Relaxed structures: IrAl

In IrAl, a fraction x of the Ir atoms was replaced by Rh. Every composition used one cell of 8 atoms with 4 of these sites, and the atoms and the lattice relaxed.

Ir3RhAl4 (Im-3m), relaxed in PBEsol (Quantum ESPRESSO):
{"group": "Im-3m", "cell": {"a": 5.972}, "sites": [["Al", "8c", 0.25, 0.25, 0.25], ["Ir", "6b", 0, 0, 0.5], ["Rh", "2a", 0, 0, 0]]}

IrRh3Al4 (Im-3m), relaxed in PBE (CP2K):
{"group": "Im-3m", "cell": {"a": 6.017}, "sites": [["Al", "8c", 0.25, 0.25, 0.25], ["Ir", "2a", 0, 0, 0], ["Rh", "6b", 0, 0, 0.5]]}
